Relaxed structures: InGaPSb

Biaxial strain was applied to InGaPSb in the (0001) plane. Positive strain is tensile. Indices refer to the conventional cell of the ordered crystal (P3m1). The atoms and the rest of the lattice relaxed, so that the only stress is the imposed one.

InGaPSb (P3m1), -2.4% biaxial strain in the (0001) plane, relaxed in PBEsol (VASP):
{"group": "P3m1", "cell": {"a": 4.123, "c": 7.04}, "sites": [["Ga", "1a", 0, 0, 0.5244], ["In", "1c", "2/3", "1/3", 0.9835], ["P", "1a", 0, 0, 0.8591], ["Sb", "1c", "2/3", "1/3", 0.3828]]}

InGaPSb (P3m1), -1.2% biaxial strain in the (0001) plane, relaxed in PBEsol (VASP):
{"group": "P3m1", "cell": {"a": 4.174, "c": 6.998}, "sites": [["Ga", "1a", 0, 0, 0.5231], ["In", "1c", "2/3", "1/3", 0.9818], ["P", "1a", 0, 0, 0.8606], ["Sb", "1c", "2/3", "1/3", 0.3842]]}

InGaPSb (P3m1), +1.2% biaxial strain in the (0001) plane, relaxed in PBEsol (VASP):
{"group": "P3m1", "cell": {"a": 4.276, "c": 6.923}, "sites": [["Ga", "1a", 0, 0, 0.5206], ["In", "1c", "2/3", "1/3", 0.9789], ["P", "1a", 0, 0, 0.8633], ["Sb", "1c", "2/3", "1/3", 0.3869]]}

InGaPSb (P3m1), +2.4% biaxial strain in the (0001) plane, relaxed in PBEsol (VASP):
{"group": "P3m1", "cell": {"a": 4.326, "c": 6.888}, "sites": [["Ga", "1a", 0, 0, 0.5195], ["In", "1c", "2/3", "1/3", 0.9776], ["P", "1a", 0, 0, 0.8645], ["Sb", "1c", "2/3", "1/3", 0.3882]]}

InGaPSb (P3m1), +2.4% biaxial strain in the (0001) plane, other dimensions held, relaxed in PBEsol (VASP):
{"group": "P3m1", "cell": {"a": 4.326, "c": 6.959}, "sites": [["Ga", "1a", 0, 0, 0.5203], ["In", "1c", "2/3", "1/3", 0.9784], ["P", "1a", 0, 0, 0.8634], ["Sb", "1c", "2/3", "1/3", 0.3877]]}
